Relaxed structures: VAu2

In VAu2, every Au atom was replaced by Cu or Hg. Each began in the structure of VAu2, and the atoms and the lattice relaxed within its symmetry.

VAu2 (started in Cmcm), spin-polarized, relaxed in r2SCAN:
{"group": "I4/mmm", "cell": {"a": 3.423, "c": 8.558}, "sites": [["Au", "4e", 0, 0, 0.163], ["V", "2b", 0, 0, 0.5]]}

VAu2 (Cmcm), spin-polarized, relaxed in HSEsol:
{"group": "Cmcm", "cell": {"a": 8.574, "b": 4.791, "c": 4.791}, "sites": [["Au", "8g", 0.1621, 0.2502, 0.75], ["V", "4c", 0, 0.2497, 0.25]]}

VCu2 (Cmcm), relaxed in HSEsol:
{"group": "Cmcm", "cell": {"a": 7.527, "b": 4.544, "c": 4.168}, "sites": [["Cu", "8g", 0.1706, 0.3443, 0.25], ["V", "4c", 0, 0.1528, 0.75]]}

VCu2 (Cmcm), relaxed in HSE06:
{"group": "Cmcm", "cell": {"a": 7.611, "b": 4.603, "c": 4.211}, "sites": [["Cu", "8g", 0.1705, 0.3442, 0.25], ["V", "4c", 0, 0.1516, 0.75]]}

VHg2 (I4/mmm), spin-polarized, relaxed in PBEsol:
{"group": "I4/mmm", "cell": {"a": 2.916, "c": 12.58}, "sites": [["Hg", "4e", 0, 0, 0.3452], ["V", "2a", 0, 0, 0]]}

VHg2 (I4/mmm), spin-polarized, relaxed in r2SCAN (doubtful: it relaxed to a cell whose proportions differ from the given one's by over 8%):
{"group": "I4/mmm", "cell": {"a": 3.114, "c": 12.22}, "sites": [["Hg", "4e", 0, 0, 0.3447], ["V", "2a", 0, 0, 0]]}

VHg2 (I4/mmm), spin-polarized, relaxed in HSEsol:
{"group": "I4/mmm", "cell": {"a": 2.927, "c": 12.591}, "sites": [["Hg", "4e", 0, 0, 0.344], ["V", "2a", 0, 0, 0]]}

VCu2 (Cmcm), held on the lattice of VAu2, spin-polarized, relaxed in PBEsol:
{"group": "Cmcm", "cell": {"a": 8.421, "b": 4.779, "c": 4.779}, "sites": [["Cu", "8g", 0.166, 0.3149, 0.75], ["V", "4c", 0, 0.1852, 0.25]]}

VCu2 (Cmcm), held on the lattice of VAu2, spin-polarized, relaxed in r2SCAN:
{"group": "Cmcm", "cell": {"a": 8.557, "b": 4.841, "c": 4.841}, "sites": [["Cu", "8g", 0.1661, 0.3202, 0.75], ["V", "4c", 0, 0.1867, 0.25]]}

VCu2 (started in Cmcm), held on the lattice of VAu2, spin-polarized, relaxed in HSEsol:
{"group": "Pmma", "cell": {"a": 4.791, "b": 8.573, "c": 4.791}, "sites": [["Cu", "4k", 0.25, 0.1703, 0.3103], ["Cu", "4k", 0.25, 0.3297, 0.8104], ["V", "2e", 0.25, 0, 0.7962], ["V", "2f", 0.25, 0.5, 0.2965]]}
